Relaxed structures: SiO2

In SiO2, every Si atom was replaced by C, Ge or Sn. Each began in the structure of SiO2, and the atoms and the lattice relaxed within its symmetry.

SiO2 (P41212), relaxed in r2SCAN (our DFT code):
{"group": "P4_12_12", "cell": {"a": 4.982, "c": 6.921}, "sites": [["O", "8b", 0.1086, 0.7617, 0.4311], ["Si", "4a", 0.1979, 0.1979, 0]]}

SiO2 (P41212), relaxed in AM05 (VASP):
{"group": "P4_12_12", "cell": {"a": 5.098, "c": 7.131}, "sites": [["O", "8b", 0.0857, 0.7575, 0.42], ["Si", "4a", 0.2095, 0.2095, 0]]}

SiO2 (P41212), relaxed in r2SCAN-L (VASP):
{"group": "P4_12_12", "cell": {"a": 4.935, "c": 6.834}, "sites": [["O", "8b", 0.1199, 0.7642, 0.4367], ["Si", "4a", 0.1924, 0.1924, 0]]}

CO2 (P41212), relaxed in r2SCAN (our DFT code):
{"group": "P4_12_12", "cell": {"a": 4.021, "c": 5.561}, "sites": [["C", "4a", 0.187, 0.187, 0], ["O", "8b", 0.1579, 0.7722, 0.4602]]}

CO2 (P41212), relaxed in r2SCAN-L (VASP):
{"group": "P4_12_12", "cell": {"a": 4.037, "c": 5.599}, "sites": [["C", "4a", 0.187, 0.187, 0], ["O", "8b", 0.1601, 0.7724, 0.4613]]}

GeO2 (P41212), relaxed in AM05 (VASP):
{"group": "P4_12_12", "cell": {"a": 5.066, "c": 7.26}, "sites": [["Ge", "4a", 0.1826, 0.1826, 0], ["O", "8b", 0.1533, 0.7713, 0.4525]]}
